Crystal record: LiScBi2O7 (C2)

This crystal was modelled from LiScAs2O7 (C2) by replacing As by Bi.

The geometry is from PBE (VASP, 520 eV cutoff) under symmetry constraints. Single-point runs followed with G0W0@PBEsol (VASP) and r2SCAN (GPAW). Values from the machine-learned potential SevenNet-0 follow a separate relaxation.

Computing times, on virtual CPUs of a shared server
Method | k-points | One run
PBE (VASP) | 5×5×5 | not given
r2SCAN (GPAW) | 5×5×5 | 7.5 min on 8 CPUs
HSE06 (VASP) | 3×3×3 | not given
G0W0@PBEsol (VASP) | 2×2×3 | not given
SevenNet-0 | n/a | under 1 s on 1 CPU
One run is the wall time to compute the 11-atom cell from scratch, at fixed geometry with those k-points, plus any analysis of its bands, orbitals and charges, which differs between methods.

The cell's proportions changed by 24% as it relaxed. The G0W0@PBEsol gap is rough, as its k-mesh is coarse. Spin-orbit coupling is left out of the properties listed below, though the crystal holds Bi.

Band gap (eV): PBE gives 0.78, G0W0@PBEsol gives 1.57, r2SCAN gives 1.13
Formation energy (eV/atom): PBE gives −1.519, SevenNet-0 gives −1.532
Volume per atom (Å³): PBE gives 13.96, SevenNet-0 gives 14.08
Bulk modulus (GPa): PBE gives 79, SevenNet-0 gives 74
Harmonic-mean electron mass (m_e): PBE gives 0.495, r2SCAN gives 0.512
Shear modulus (GPa): PBE gives 35, SevenNet-0 gives 29
Debye temperature from elasticity (K): PBE gives 326, SevenNet-0 gives 296

In PBE the gap is nearly direct; the valence edge is mainly O p; the conduction edge is mainly O p.

At 0 K, PBE finds no imaginary vibration at the zone centre.

The crystal is monoclinic, C2 (No. 5), with a = 7.299 Å, b = 7.892 Å, c = 5.435 Å, β = 101.3°. Its sites are Li 2a (0, 0.239, 0); O 4c (0.035, 0.431, 0.260), 4c (0.153, 0.745, 0.335), 2b (0, 0.078, 1/2), 4c (0.233, 0.117, 0.099); Sc 2a (0, 0.639, 0); Bi 4c (0.245, 0.491, 0.569). Li has 4 O at 1.94 to 2.05 Å; Sc has 6 O at 2.11 to 2.15 Å; Bi has 6 O at 2.04 to 2.45 Å.